Relaxed structures from a DFT study of interstitial Pd in Si3N4 (P63/m)

They can include metastable forms and reference structures, such as a clean host or a free molecule. Learned potentials proposed many of the starting structures, and made any amorphous part.

A periodic cell (N48PdSi36, charge -1, net moment 1 μB), relaxed in HSE06:
85
Lattice="3.8028 -6.5866 5.8122 -7.6055 0 5.8122 -3.8028 -6.5866 -5.8122" pbc="T T T"
N -2.802 -8.75 -2.19
N -6.175 -6.375 -2.191
N -2.431 -4.64 -2.189
N -1.09 -10.916 -0.706
Si -3.601 -9.259 -0.738
N -5.188 -8.558 -0.744
N -8.905 -6.772 -0.705
N -1.405 -6.804 -0.744
Si -6.215 -5.429 -0.739
Si -1.591 -5.079 -0.738
N -4.815 -4.405 -0.744
N -1.411 -2.077 -0.706
Si -0.219 -10.486 0.718
N -7.596 -8.786 0.714
N -0.004 -8.775 0.714
N -2.798 -8.74 0.713
Si -6.009 -8.11 0.712
Si -8.97 -7.744 0.718
Si -1.384 -7.739 0.712
N -6.167 -6.384 0.712
N -2.442 -4.642 0.713
Si -4.016 -3.918 0.712
N -3.809 -2.205 0.714
Si -2.219 -1.537 0.718
Si -2.407 -12.02 2.167
Si -5.372 -11.64 2.155
N -3.779 -10.97 2.154
N -1.009 -10.99 2.175
Si -3.58 -9.254 2.172
N -5.168 -8.558 2.162
N -9.011 -6.808 2.175
N -1.416 -6.787 2.162
Si -6.221 -5.451 2.171
Si 1.356 -5.421 2.155
Si -9.204 -5.082 2.169
Si -1.607 -5.063 2.172
N -7.607 -4.421 2.154
N -4.825 -4.422 2.161
N -0.022 -4.377 2.154
Si -7.394 -2.705 2.155
Si 0.203 -2.664 2.168
N -1.388 -1.969 2.176
N -6.131 -11.086 3.618
Si -7.823 -10.588 3.624
Si -0.194 -10.478 3.622
N -7.613 -8.827 3.619
N -2.762 -8.752 3.62
N 0.042 -8.769 3.619
Si -6.028 -8.146 3.615
Si 1.673 -8.071 3.623
Si -8.976 -7.769 3.622
Si -1.34 -7.738 3.616
N -6.196 -6.408 3.62
N 1.256 -6.356 3.617
N -2.45 -4.605 3.62
Si -4.04 -3.881 3.615
N -6.533 -2.324 3.617
N -3.838 -2.168 3.619
Si -2.239 -1.519 3.622
Si -5.257 -1.104 3.624
Si -5.376 -11.642 5.083
N -3.783 -10.966 5.088
Si -3.58 -9.251 5.07
N -5.169 -8.551 5.07
N -1.421 -6.79 5.07
Si -6.22 -5.451 5.071
Si 1.362 -5.424 5.082
Si -1.609 -5.064 5.07
N -7.603 -4.416 5.088
N -4.82 -4.425 5.069
N -0.021 -4.384 5.088
Si -7.393 -2.698 5.082
N -6.243 -11.215 6.526
N -2.776 -8.757 6.529
Si -6.014 -8.124 6.524
Si -1.369 -7.736 6.524
N -6.195 -6.395 6.529
N 1.425 -6.389 6.524
N -2.439 -4.614 6.529
Si -4.027 -3.907 6.524
N -6.59 -2.161 6.525
N -5.208 -8.654 7.952
N -1.312 -6.773 7.952
N -4.888 -4.34 7.953
Pd -3.803 -6.588 9.445

A periodic cell (N48PdSi36, charge -2), relaxed in HSE06:
85
Lattice="3.8028 -6.5866 5.8122 -7.6055 0 5.8122 -3.8028 -6.5866 -5.8122" pbc="T T T"
N -2.799 -8.738 -2.171
N -6.234 -6.377 -2.188
N -2.469 -4.608 -2.182
N -1.026 -10.982 -0.735
Si -3.598 -9.231 -0.721
N -5.174 -8.51 -0.717
N -9.012 -6.763 -0.727
N -1.439 -6.746 -0.725
Si -6.272 -5.411 -0.736
Si -1.576 -4.995 -0.744
N -4.848 -4.422 -0.698
N -1.399 -1.942 -0.728
Si -0.238 -10.469 0.729
N -7.629 -8.786 0.719
N -0.008 -8.754 0.725
N -2.783 -8.726 0.731
Si -6.056 -8.072 0.706
Si -8.997 -7.722 0.721
Si -1.374 -7.693 0.723
N -6.366 -6.376 0.686
N -2.322 -4.415 0.669
N -3.836 -2.215 0.724
Si -2.258 -1.548 0.722
Si -4.087 -4.009 0.873
Si -2.438 -12.015 2.177
Si -5.404 -11.65 2.18
N -3.816 -10.952 2.182
N -1.043 -10.974 2.189
Si -3.601 -9.239 2.175
N -5.192 -8.497 2.175
N -9.087 -6.791 2.176
N -1.4 -6.737 2.177
Pd -3.944 -6.16 2.173
Si -6.21 -5.395 2.174
Si 1.366 -5.415 2.174
Si -9.259 -5.06 2.173
Si -1.636 -4.973 2.177
N -7.699 -4.438 2.162
N 0.008 -4.362 2.184
N -5.43 -3.782 2.176
Si -7.174 -2.791 2.172
Si 0.197 -2.649 2.181
N -1.379 -1.931 2.179
Si -4.07 -4.018 3.478
N -6.246 -11.186 3.626
Si -7.835 -10.491 3.614
N -7.644 -8.776 3.619
N -0.006 -8.762 3.622
N -2.795 -8.713 3.616
Si -6.069 -8.072 3.638
Si 1.622 -8.114 3.595
Si -9.009 -7.707 3.634
Si -1.367 -7.7 3.631
N 1.41 -6.372 3.625
N -3.822 -2.22 3.633
Si -2.25 -1.539 3.631
Si -5.18 -1.153 3.637
Si -0.241 -10.481 3.674
N -6.365 -6.378 3.661
N -2.302 -4.412 3.691
N -6.653 -2.037 3.683
N -4.807 -4.453 5.049
Si -5.411 -11.629 5.086
N -3.832 -10.924 5.061
Si -3.623 -9.203 5.07
N -5.223 -8.54 5.064
N -1.385 -6.743 5.074
Si -6.243 -5.417 5.082
Si 1.386 -5.434 5.086
Si -1.557 -5.009 5.093
N 0.04 -4.361 5.129
N -7.586 -4.342 5.06
Si -7.415 -2.619 5.086
N -6.283 -11.203 6.523
N -2.858 -8.62 6.468
Si -1.383 -7.731 6.52
N -6.217 -6.372 6.543
N 1.399 -6.381 6.537
N -2.418 -4.591 6.545
Si -4.02 -3.92 6.491
N -6.602 -2.148 6.544
Si -5.988 -8.104 6.569
N -5.13 -8.584 7.983
N -1.398 -6.778 7.987
N -4.82 -4.411 7.967

A periodic cell (N48PdSi36, charge +4), relaxed in HSE06:
85
Lattice="3.8028 -6.5866 5.8122 -7.6055 0 5.8122 -3.8028 -6.5866 -5.8122" pbc="T T T"
N -2.749 -8.795 -2.182
N -6.255 -6.399 -2.183
N -2.414 -4.567 -2.183
N -1.012 -10.981 -0.696
Si -3.578 -9.26 -0.73
N -5.172 -8.576 -0.726
N -8.99 -6.814 -0.695
N -1.393 -6.777 -0.725
Si -6.237 -5.447 -0.729
Si -1.594 -5.053 -0.731
N -4.841 -4.416 -0.726
N -1.401 -1.974 -0.696
N -2.765 -8.762 0.719
N 0.027 -8.777 0.748
Si -6.011 -8.124 0.724
Si -1.369 -7.731 0.722
N -6.213 -6.4 0.719
N -2.433 -4.601 0.719
Si -4.027 -3.917 0.723
N -3.825 -2.183 0.745
Si -0.199 -10.489 0.758
N -7.611 -8.819 0.753
Si -8.977 -7.762 0.76
Si -2.232 -1.519 0.759
Si -5.359 -11.587 2.124
Si 1.3 -5.444 2.125
Si -7.352 -2.733 2.122
Si -2.404 -12.024 2.195
N -3.79 -10.978 2.182
N -1.014 -11.006 2.19
Si -3.578 -9.249 2.161
N -5.191 -8.61 2.175
N -9.013 -6.797 2.19
N -1.35 -6.778 2.176
Si -6.224 -5.452 2.161
Si -9.209 -5.085 2.194
Si -1.604 -5.059 2.161
N -7.613 -4.397 2.18
N -4.856 -4.382 2.175
N -0.002 -4.377 2.181
Si 0.204 -2.653 2.194
N -1.378 -1.967 2.19
N -6.349 -11.41 3.612
Si -0.224 -10.515 3.644
N -7.598 -8.78 3.626
N -2.789 -8.758 3.615
N -0.013 -8.786 3.623
Si -6.001 -8.093 3.611
Si -8.987 -7.725 3.645
Si -1.398 -7.74 3.61
N -6.198 -6.381 3.615
N 1.617 -6.389 3.617
N -2.425 -4.623 3.615
Si -4.007 -3.938 3.611
N -3.801 -2.214 3.624
N -6.701 -1.957 3.609
Si -2.198 -1.531 3.645
Si -7.858 -10.443 3.683
Si 1.555 -8.176 3.681
Si -5.103 -1.148 3.68
Si -3.605 -9.275 5.046
Si -6.235 -5.415 5.044
Si -1.571 -5.072 5.046
Si -5.386 -11.695 5.137
N -3.83 -10.988 5.057
N -5.187 -8.574 5.067
N -1.384 -6.794 5.064
Si 1.406 -5.409 5.137
N -7.6 -4.358 5.052
N -4.829 -4.402 5.066
N 0.023 -4.407 5.06
Si -7.433 -2.657 5.135
N -2.791 -8.783 6.5
Si -6.022 -8.068 6.481
Si -1.406 -7.768 6.481
N -6.222 -6.363 6.499
N -2.401 -4.616 6.5
Si -3.975 -3.934 6.482
N -6.221 -11.191 6.551
N 1.384 -6.383 6.554
N -6.579 -2.188 6.552
N -5.06 -8.358 8.006
N -1.614 -6.787 8.001
N -4.709 -4.63 8.009
Pd -3.803 -6.589 8.699

A periodic cell (N48PdSi36, charge +3, net moment 1 μB), relaxed in HSE06:
85
Lattice="3.8028 -6.5866 5.8122 -7.6055 0 5.8122 -3.8028 -6.5866 -5.8122" pbc="T T T"
N -2.756 -8.791 -2.181
N -6.239 -6.394 -2.186
N -2.417 -4.573 -2.181
N -1.012 -10.968 -0.707
Si -3.577 -9.267 -0.731
N -5.168 -8.576 -0.73
N -9.014 -6.809 -0.705
N -1.405 -6.783 -0.723
Si -6.234 -5.443 -0.732
Si -1.6 -5.06 -0.726
N -4.839 -4.406 -0.73
N -1.385 -1.983 -0.702
N -7.606 -8.789 0.733
N -2.766 -8.771 0.722
N 0.026 -8.771 0.747
Si -6.005 -8.117 0.718
Si -1.372 -7.735 0.725
N -6.2 -6.394 0.716
N -2.438 -4.601 0.722
Si -4.029 -3.91 0.723
N -3.824 -2.177 0.747
Si -2.223 -1.521 0.75
Si -0.2 -10.482 0.75
Si -8.985 -7.754 0.753
Si -5.377 -11.59 2.134
Si 1.333 -5.413 2.121
Si -7.347 -2.747 2.147
Si -2.403 -12.024 2.188
N -3.797 -10.987 2.178
N -1.017 -10.997 2.185
Si -3.581 -9.257 2.165
N -5.188 -8.604 2.174
N -9.025 -6.795 2.188
N -1.367 -6.783 2.179
Si -6.219 -5.452 2.162
Si -9.212 -5.083 2.19
Si -1.608 -5.064 2.166
N -7.614 -4.415 2.177
N -4.85 -4.386 2.173
N -0.009 -4.386 2.185
Si 0.206 -2.662 2.192
N -1.374 -1.969 2.185
N -6.344 -11.362 3.611
Si -0.222 -10.507 3.64
N -7.597 -8.762 3.627
N -2.786 -8.767 3.62
N -0.006 -8.777 3.627
Si -5.999 -8.094 3.615
Si -8.992 -7.725 3.643
Si -1.4 -7.74 3.617
N -6.186 -6.382 3.617
N 1.664 -6.383 3.599
N -2.429 -4.621 3.62
Si -4.009 -3.929 3.612
N -3.794 -2.205 3.619
N -6.639 -2.097 3.634
Si -2.195 -1.527 3.638
Si -7.864 -10.43 3.658
Si 1.574 -8.174 3.671
Si -5.136 -1.178 3.684
Si -5.397 -11.684 5.118
N -3.829 -10.992 5.058
Si -3.603 -9.282 5.055
N -5.184 -8.576 5.07
N -1.399 -6.795 5.074
Si -6.226 -5.423 5.051
Si 1.416 -5.41 5.121
Si -1.58 -5.07 5.055
N -7.605 -4.388 5.072
N -4.83 -4.396 5.064
N 0.021 -4.414 5.057
Si -7.412 -2.688 5.128
N -6.224 -11.188 6.546
N -2.791 -8.796 6.511
Si -6.011 -8.08 6.498
Si -1.416 -7.768 6.496
N -6.196 -6.368 6.51
N 1.399 -6.382 6.542
N -2.417 -4.608 6.507
Si -3.997 -3.903 6.489
N -6.578 -2.195 6.552
N -5.064 -8.401 8.006
N -1.664 -6.795 8.017
N -4.769 -4.494 7.983
Pd -3.803 -6.589 8.716

A periodic cell (N48PdSi36, charge +4), relaxed in DD-RSH-CAM:
85
Lattice="3.8028 -6.5866 5.8122 -7.6055 0 5.8122 -3.8028 -6.5866 -5.8122" pbc="T T T"
N -2.754 -8.796 -2.183
N -6.248 -6.394 -2.183
N -2.413 -4.572 -2.182
N -1.004 -10.975 -0.696
Si -3.584 -9.263 -0.732
N -5.176 -8.574 -0.725
N -8.995 -6.82 -0.695
N -1.393 -6.785 -0.724
Si -6.232 -5.44 -0.73
Si -1.592 -5.061 -0.732
N -4.836 -4.409 -0.725
N -1.406 -1.971 -0.696
N -7.612 -8.818 0.75
N -2.771 -8.768 0.717
N 0.031 -8.775 0.748
Si -6.014 -8.116 0.723
Si -1.374 -7.739 0.723
N -6.212 -6.392 0.718
N -2.428 -4.604 0.717
Si -4.02 -3.915 0.724
N -3.828 -2.179 0.746
Si -0.192 -10.486 0.76
Si -8.98 -7.768 0.761
Si -2.236 -1.515 0.76
Si -5.358 -11.595 2.123
Si 1.31 -5.436 2.123
Si -7.36 -2.735 2.123
Si -2.397 -12.018 2.196
N -3.792 -10.982 2.182
N -1.008 -11 2.191
Si -3.584 -9.251 2.16
N -5.193 -8.604 2.173
N -9.015 -6.805 2.191
N -1.358 -6.782 2.173
Si -6.222 -5.446 2.16
Si -9.207 -5.093 2.196
Si -1.603 -5.063 2.16
N -7.615 -4.397 2.18
N -4.851 -4.381 2.174
N 0.001 -4.381 2.182
Si 0.195 -2.655 2.197
N -1.383 -1.963 2.191
N -6.348 -11.415 3.611
Si -0.219 -10.511 3.646
N -7.597 -8.781 3.624
N -2.795 -8.763 3.615
N -0.011 -8.781 3.623
Si -6.004 -8.085 3.608
Si -8.989 -7.731 3.646
Si -1.405 -7.745 3.606
N -6.196 -6.374 3.614
N 1.635 -6.383 3.614
N -2.421 -4.627 3.615
Si -3.999 -3.937 3.607
N -3.803 -2.211 3.623
N -6.709 -1.962 3.612
Si -2.2 -1.526 3.646
Si -7.85 -10.443 3.681
Si 1.555 -8.168 3.681
Si -5.112 -1.156 3.682
Si -3.611 -9.278 5.045
Si -6.23 -5.408 5.042
Si -1.567 -5.077 5.045
Si -5.384 -11.703 5.141
N -3.833 -10.989 5.057
N -5.189 -8.565 5.064
N -1.393 -6.801 5.062
Si 1.416 -5.401 5.141
N -7.6 -4.359 5.055
N -4.82 -4.402 5.063
N 0.025 -4.412 5.058
Si -7.442 -2.66 5.141
N -2.799 -8.788 6.5
Si -6.025 -8.06 6.477
Si -1.415 -7.776 6.477
N -6.215 -6.357 6.498
N -2.397 -4.62 6.5
Si -3.966 -3.93 6.477
N -6.22 -11.198 6.554
N 1.393 -6.378 6.555
N -6.588 -2.188 6.554
N -5.058 -8.348 8.005
N -1.638 -6.793 8.003
N -4.699 -4.631 8.005
Pd -3.803 -6.588 8.726

A periodic cell (N48PdSi36, charge +3, net moment 1 μB), relaxed in DD-RSH-CAM:
85
Lattice="3.8028 -6.5866 5.8122 -7.6055 0 5.8122 -3.8028 -6.5866 -5.8122" pbc="T T T"
N -2.77 -8.779 -2.183
N -6.222 -6.383 -2.187
N -2.416 -4.601 -2.178
N -1.01 -10.974 -0.715
Si -3.588 -9.256 -0.731
N -5.184 -8.568 -0.737
N -8.995 -6.814 -0.725
N -1.397 -6.796 -0.726
Si -6.243 -5.444 -0.728
Si -1.577 -5.077 -0.734
N -4.829 -4.427 -0.726
N -1.382 -1.971 -0.714
Si -0.197 -10.494 0.744
N -7.608 -8.796 0.706
N -2.785 -8.757 0.721
Si -6.014 -8.113 0.718
Si -8.982 -7.755 0.737
Si -1.38 -7.744 0.725
N -6.206 -6.391 0.719
N -2.42 -4.631 0.722
Si -4.014 -4.013 0.722
N -3.81 -2.193 0.738
Si -2.141 -1.468 0.741
N 0.012 -8.781 0.766
Si 1.332 -5.422 2.145
Si -2.405 -12.002 2.191
Si -5.361 -11.599 2.15
N -3.789 -10.969 2.18
N -1.009 -10.991 2.189
Si -3.592 -9.245 2.167
N -5.191 -8.582 2.172
N -9.017 -6.803 2.179
N -1.376 -6.799 2.185
Si -6.233 -5.454 2.168
Si -9.209 -5.092 2.183
Si -1.588 -5.079 2.175
N -7.615 -4.412 2.179
N -4.836 -4.411 2.171
N -0.006 -4.381 2.18
Si -7.393 -2.734 2.156
Si 0.217 -2.666 2.185
N -1.364 -1.958 2.179
N -3.791 -2.21 3.518
N -6.293 -11.308 3.623
Si -0.209 -10.527 3.644
N -7.6 -8.767 3.623
N -2.799 -8.761 3.629
Si -6.006 -8.092 3.618
Si -8.992 -7.735 3.636
Si -1.416 -7.743 3.629
N -6.188 -6.378 3.622
N 1.527 -6.378 3.627
N -2.421 -4.627 3.62
Si -4 -3.945 3.611
N -6.644 -2.082 3.62
Si -2.189 -1.509 3.629
Si -5.142 -1.166 3.648
Si -7.833 -10.444 3.655
N -0.018 -8.789 3.728
Si 1.561 -8.138 3.663
Si -5.39 -11.679 5.107
N -3.819 -10.987 5.069
Si -3.619 -9.277 5.061
N -5.194 -8.565 5.077
N -1.409 -6.792 5.08
Si -6.221 -5.425 5.061
Si 1.396 -5.396 5.104
Si -1.58 -5.058 5.067
N -7.597 -4.383 5.07
N -4.82 -4.396 5.065
N 0.008 -4.394 5.07
Si -7.402 -2.683 5.108
N -6.228 -11.211 6.541
N -2.808 -8.781 6.524
Si -6.026 -8.086 6.511
Si -1.472 -7.718 6.513
N -6.199 -6.367 6.52
N 1.41 -6.363 6.543
N -2.412 -4.613 6.521
Si -3.992 -3.914 6.504
N -6.582 -2.188 6.54
N -5.13 -8.461 8.002
N -1.525 -6.786 7.992
N -4.764 -4.51 7.991
Pd -3.814 -6.577 8.719

A periodic cell (N48PdSi36, charge +2, net moment 2 μB), relaxed in DD-RSH-CAM:
85
Lattice="3.8028 -6.5866 5.8122 -7.6055 0 5.8122 -3.8028 -6.5866 -5.8122" pbc="T T T"
N -2.77 -8.784 -2.181
N -6.22 -6.385 -2.183
N -2.417 -4.596 -2.182
N -1.01 -10.988 -0.717
Si -3.591 -9.265 -0.729
N -5.176 -8.565 -0.728
N -9.01 -6.807 -0.716
N -1.406 -6.791 -0.728
Si -6.227 -5.435 -0.729
Si -1.591 -5.067 -0.729
N -4.828 -4.412 -0.727
N -1.389 -1.971 -0.716
Si -0.2 -10.494 0.742
N -7.609 -8.797 0.734
N -2.778 -8.765 0.72
N 0.012 -8.781 0.734
Si -6.015 -8.111 0.721
Si -8.986 -7.756 0.741
Si -1.378 -7.742 0.722
N -6.199 -6.387 0.72
N -2.429 -4.612 0.72
Si -4.015 -3.912 0.721
N -3.812 -2.188 0.734
Si -2.222 -1.517 0.741
Si -5.36 -11.612 2.149
Si 1.327 -5.426 2.15
Si -7.375 -2.727 2.15
Si -2.403 -12.017 2.185
N -3.788 -10.976 2.179
N -1.006 -11.004 2.184
Si -3.589 -9.253 2.166
N -5.188 -8.582 2.175
N -9.025 -6.802 2.182
N -1.386 -6.792 2.176
Si -6.217 -5.442 2.168
Si -9.203 -5.086 2.187
Si -1.602 -5.071 2.167
N -7.609 -4.407 2.179
N -4.835 -4.394 2.174
N -0.01 -4.382 2.179
Si 0.199 -2.662 2.187
N -1.377 -1.961 2.183
N -6.292 -11.307 3.622
Si -0.214 -10.51 3.639
N -7.602 -8.77 3.626
N -2.797 -8.76 3.622
N -0.015 -8.787 3.626
Si -6.008 -8.092 3.618
Si -8.994 -7.735 3.637
Si -1.4 -7.747 3.619
N -6.186 -6.376 3.623
N 1.53 -6.386 3.623
N -2.425 -4.63 3.622
Si -4.001 -3.929 3.618
N -3.793 -2.208 3.626
N -6.644 -2.072 3.623
Si -2.201 -1.52 3.638
Si -7.836 -10.45 3.655
Si 1.557 -8.152 3.656
Si -5.129 -1.165 3.655
Si -5.387 -11.673 5.108
N -3.816 -10.983 5.071
Si -3.603 -9.27 5.063
N -5.187 -8.564 5.073
N -1.402 -6.799 5.073
Si -6.225 -5.421 5.063
Si 1.393 -5.418 5.109
Si -1.581 -5.074 5.064
N -7.602 -4.381 5.071
N -4.821 -4.403 5.073
N 0.01 -4.403 5.071
Si -7.414 -2.675 5.108
N -6.222 -11.2 6.544
N -2.793 -8.776 6.521
Si -6.022 -8.091 6.509
Si -1.393 -7.76 6.508
N -6.201 -6.37 6.521
N 1.402 -6.379 6.544
N -2.414 -4.619 6.521
Si -3.994 -3.916 6.508
N -6.588 -2.188 6.544
N -5.116 -8.457 7.995
N -1.529 -6.792 7.994
N -4.764 -4.518 7.994
Pd -3.803 -6.589 8.714

A periodic cell (N48PdSi36, charge +1, net moment 1 μB), relaxed in DD-RSH-CAM:
85
Lattice="3.8028 -6.5866 5.8122 -7.6055 0 5.8122 -3.8028 -6.5866 -5.8122" pbc="T T T"
N -2.782 -8.772 -2.181
N -6.206 -6.381 -2.186
N -2.422 -4.61 -2.181
N -1.012 -10.978 -0.727
Si -3.592 -9.267 -0.731
N -5.176 -8.563 -0.731
N -9.023 -6.798 -0.727
N -1.417 -6.795 -0.726
Si -6.222 -5.432 -0.731
Si -1.594 -5.073 -0.726
N -4.821 -4.409 -0.729
N -1.383 -1.988 -0.724
Si -0.201 -10.493 0.73
N -7.605 -8.773 0.717
N -2.784 -8.768 0.722
N 0.003 -8.78 0.728
Si -6.011 -8.104 0.719
Si -8.994 -7.747 0.73
Si -1.384 -7.745 0.723
N -6.189 -6.383 0.718
N -2.43 -4.615 0.724
Si -4.014 -3.91 0.723
N -3.811 -2.186 0.734
Si -2.215 -1.52 0.729
Si -2.404 -12.017 2.178
Si -5.376 -11.614 2.165
N -3.79 -10.98 2.173
N -1.008 -10.999 2.178
Si -3.593 -9.258 2.171
N -5.183 -8.567 2.173
N -9.032 -6.8 2.177
N -1.4 -6.796 2.179
Si -6.212 -5.444 2.172
Si 1.363 -5.41 2.152
Si -9.204 -5.082 2.18
Si -1.6 -5.072 2.173
N -7.606 -4.425 2.174
N -4.823 -4.405 2.174
N -0.009 -4.391 2.181
Si -7.386 -2.734 2.166
Si 0.204 -2.671 2.181
N -1.376 -1.966 2.177
N -6.238 -11.19 3.629
Si -0.21 -10.506 3.634
Si -7.825 -10.443 3.639
N -7.605 -8.752 3.631
N -2.795 -8.765 3.627
N -0.013 -8.784 3.632
Si 1.573 -8.15 3.639
Si -6.007 -8.095 3.625
Si -9 -7.733 3.633
Si -1.399 -7.747 3.627
N -6.179 -6.377 3.627
N 1.521 -6.384 3.613
N -2.426 -4.625 3.628
Si -4.007 -3.92 3.623
N -6.586 -2.207 3.633
N -3.794 -2.2 3.623
Si -2.203 -1.518 3.631
Si -5.166 -1.181 3.653
Si -5.391 -11.655 5.092
N -3.806 -10.984 5.077
Si -3.602 -9.27 5.074
N -5.181 -8.559 5.079
N -1.411 -6.798 5.082
Si -6.217 -5.43 5.075
Si 1.399 -5.422 5.093
Si -1.587 -5.07 5.076
N -7.606 -4.404 5.087
N -4.816 -4.406 5.078
N 0.008 -4.404 5.071
Si -7.402 -2.697 5.098
N -6.227 -11.205 6.538
N -2.79 -8.786 6.532
Si -6.017 -8.109 6.525
Si -1.399 -7.756 6.524
N -6.188 -6.379 6.532
N 1.411 -6.379 6.535
N -2.42 -4.603 6.529
Si -4.007 -3.894 6.519
N -6.592 -2.184 6.538
N -5.17 -8.574 7.988
N -1.521 -6.793 8.004
N -4.823 -4.383 7.984
Pd -3.803 -6.589 8.715

A periodic cell (N48PdSi36), relaxed in DD-RSH-CAM:
85
Lattice="3.8028 -6.5866 5.8122 -7.6055 0 5.8122 -3.8028 -6.5866 -5.8122" pbc="T T T"
N -2.787 -8.779 -2.18
Pd -3.81 -6.579 -2.175
N -6.222 -6.37 -2.18
N -2.419 -4.598 -2.18
N -1.022 -10.988 -0.732
Si -3.606 -9.266 -0.717
N -5.212 -8.602 -0.711
N -9.02 -6.794 -0.732
N -1.361 -6.788 -0.711
Si -6.234 -5.418 -0.715
Si -1.588 -5.066 -0.717
N -4.859 -4.356 -0.711
N -1.388 -1.966 -0.731
Si -0.216 -10.487 0.721
N -7.616 -8.784 0.725
N -2.797 -8.752 0.727
N -0.002 -8.778 0.725
Si -6.029 -8.108 0.734
Si -8.99 -7.744 0.72
Si -1.382 -7.742 0.735
N -6.193 -6.377 0.727
N -2.439 -4.622 0.726
Si -4.021 -3.899 0.735
N -3.814 -2.187 0.726
Si -2.226 -1.519 0.721
Si -2.431 -12.005 2.169
Si -5.402 -11.654 2.18
N -3.814 -10.973 2.177
N -1.055 -10.945 2.164
Si -3.604 -9.255 2.183
N -5.189 -8.551 2.184
N -8.968 -6.788 2.163
N -1.417 -6.793 2.185
Si -6.226 -5.426 2.183
Si 1.379 -5.427 2.179
Si -9.193 -5.065 2.169
Si -1.6 -5.069 2.182
N -7.607 -4.384 2.176
N -4.824 -4.404 2.185
N -0.006 -4.394 2.177
Si -7.406 -2.668 2.179
Si 0.196 -2.68 2.169
N -1.409 -2.015 2.165
N -6.24 -11.206 3.631
Si -7.819 -10.49 3.628
Si -0.231 -10.496 3.632
N -7.614 -8.776 3.632
N -2.799 -8.756 3.635
N -0.009 -8.778 3.632
Si -6.024 -8.099 3.635
Si 1.579 -8.102 3.629
Si -8.989 -7.725 3.632
Si -1.391 -7.743 3.636
N -6.196 -6.373 3.636
N 1.409 -6.376 3.631
N -2.433 -4.621 3.635
Si -4.015 -3.907 3.636
N -6.599 -2.167 3.63
N -3.809 -2.192 3.632
Si -2.211 -1.527 3.633
Si -5.19 -1.157 3.629
Si -5.405 -11.656 5.082
N -3.817 -10.975 5.091
Si -3.606 -9.258 5.087
N -5.189 -8.551 5.086
N -1.417 -6.792 5.086
Si -6.229 -5.423 5.087
Si 1.383 -5.428 5.082
Si -1.597 -5.067 5.087
N -7.61 -4.381 5.091
N -4.825 -4.405 5.086
N -0.002 -4.395 5.09
Si -7.406 -2.665 5.081
N -6.241 -11.209 6.537
N -2.801 -8.753 6.539
Si -6.02 -8.098 6.537
Si -1.395 -7.74 6.537
N -6.192 -6.373 6.539
N 1.413 -6.377 6.537
N -2.436 -4.624 6.541
Si -4.016 -3.912 6.537
N -6.602 -2.165 6.537
N -5.19 -8.554 7.991
N -1.415 -6.792 7.991
N -4.827 -4.403 7.99

A periodic cell (N48PdSi36, charge -1, net moment 1 μB), relaxed in DD-RSH-CAM:
85
Lattice="3.8028 -6.5866 5.8122 -7.6055 0 5.8122 -3.8028 -6.5866 -5.8122" pbc="T T T"
N -2.806 -8.752 -2.19
N -6.175 -6.371 -2.191
N -2.427 -4.642 -2.19
N -1.082 -10.92 -0.709
Si -3.606 -9.259 -0.739
N -5.191 -8.554 -0.743
N -8.913 -6.777 -0.707
N -1.407 -6.808 -0.743
Si -6.212 -5.424 -0.739
Si -1.589 -5.083 -0.739
N -4.81 -4.403 -0.743
N -1.412 -2.068 -0.709
Si -0.213 -10.487 0.717
N -7.597 -8.786 0.714
N -0.004 -8.776 0.714
N -2.803 -8.744 0.713
Si -6.012 -8.104 0.712
Si -8.974 -7.748 0.716
Si -1.387 -7.745 0.712
N -6.168 -6.379 0.712
N -2.437 -4.644 0.713
Si -4.01 -3.918 0.712
N -3.809 -2.204 0.714
Si -2.221 -1.531 0.717
Si -2.404 -12.015 2.167
Si -5.37 -11.645 2.156
N -3.779 -10.97 2.154
N -1.004 -10.989 2.174
Si -3.586 -9.254 2.171
N -5.172 -8.555 2.161
N -9.013 -6.812 2.173
N -1.417 -6.793 2.161
Si -6.218 -5.445 2.171
Si 1.359 -5.417 2.156
Si -9.201 -5.086 2.168
Si -1.603 -5.069 2.171
N -7.607 -4.42 2.154
N -4.82 -4.42 2.161
N -0.021 -4.378 2.154
Si -7.399 -2.704 2.156
Si 0.198 -2.665 2.167
N -1.391 -1.966 2.174
N -6.13 -11.092 3.618
Si -7.817 -10.579 3.624
Si -0.189 -10.481 3.622
N -7.612 -8.82 3.619
N -2.769 -8.755 3.621
N 0.035 -8.771 3.619
Si -6.028 -8.139 3.616
Si 1.662 -8.07 3.623
Si -8.981 -7.771 3.622
Si -1.347 -7.741 3.616
N -6.194 -6.401 3.621
N 1.26 -6.352 3.617
N -2.444 -4.61 3.62
Si -4.033 -3.885 3.616
N -6.539 -2.321 3.617
N -3.832 -2.173 3.619
Si -2.239 -1.514 3.622
Si -5.253 -1.114 3.624
Si -5.373 -11.646 5.082
N -3.783 -10.967 5.088
Si -3.586 -9.251 5.071
N -5.173 -8.548 5.072
N -1.421 -6.795 5.071
Si -6.217 -5.445 5.072
Si 1.364 -5.42 5.082
Si -1.606 -5.069 5.071
N -7.603 -4.416 5.087
N -4.815 -4.422 5.071
N -0.021 -4.384 5.087
Si -7.398 -2.698 5.081
N -6.237 -11.217 6.525
N -2.78 -8.76 6.529
Si -6.016 -8.119 6.526
Si -1.372 -7.74 6.525
N -6.195 -6.39 6.529
N 1.424 -6.384 6.524
N -2.434 -4.616 6.529
Si -4.022 -3.908 6.526
N -6.594 -2.165 6.524
N -5.209 -8.646 7.955
N -1.319 -6.778 7.954
N -4.88 -4.343 7.956
Pd -3.803 -6.588 9.444
